Tetragonal BaCaTi2O6 from first principles

BaCaTi2O6 was modelled from BaSrTi2O6 (I4mm; itself made from BaTiO3 by substitution) by replacing Sr by Ca.

How was it computed?
Structure relaxed by PBE in the program Quantum ESPRESSO. Also run on that structure: G0W0@PBE (VASP) and optB86b-vdW (VASP). Relaxed separately: the machine-learned potential MACE-MPA-0+D3(BJ).

Computing times, on virtual CPUs of a shared server
Method | k-points | One run
PBE (Quantum ESPRESSO) | 6×6×6 | 2.3 min on 6 CPUs
optB86b-vdW (VASP) | 6×6×6 | not given
G0W0@PBE (VASP) | 3×3×3 | not given
MACE-MPA-0+D3(BJ) | n/a | under 1 s on 1 CPU
One run is the wall time to compute the 10-atom cell from scratch, at fixed geometry with those k-points, plus any analysis of its bands, orbitals and charges, which differs between methods.

A machine-learned potential finds that this structure, once disturbed, distorts and gains at least 7 meV per atom. The G0W0@PBE gap is rough, as its k-mesh is coarse.

Where are the atoms?
The crystal is tetragonal, I4mm (No. 107), with a = 5.495 Å, c = 8.820 Å. Its sites are O 8c (0.244, 0.244, 0.017), 4b (0, 1/2, 0.260); Ti 4b (0, 1/2, 0.058); Ca 2a (0, 0, 0.856); Ba 2a (0, 0, 0.301). Ba has 8 O at 2.75 to 2.77 Å; Ca has 4 O at 2.37 Å; Ti has 5 O at 1.78 to 1.98 Å.

What does the calculation predict?
Property | Method and value
Band gap (eV) | PBE gives 2.14, G0W0@PBE gives 3.81, optB86b-vdW gives 2.08
Formation energy (eV/atom) | PBE gives −3.089, MACE-MPA-0+D3(BJ) gives −3.306
Volume per atom (Å³) | PBE gives 13.32, MACE-MPA-0+D3(BJ) gives 12.47
Harmonic-mean electron mass (m_e) | optB86b-vdW gives 0.754

In PBE the gap is direct; the valence edge is mainly O p; the conduction edge is mainly Ti d.

What is known of its stability?
At 0 K, MACE-MPA-0+D3(BJ) finds it unstable, with imaginary vibration at the zone centre (down to 85i cm⁻¹).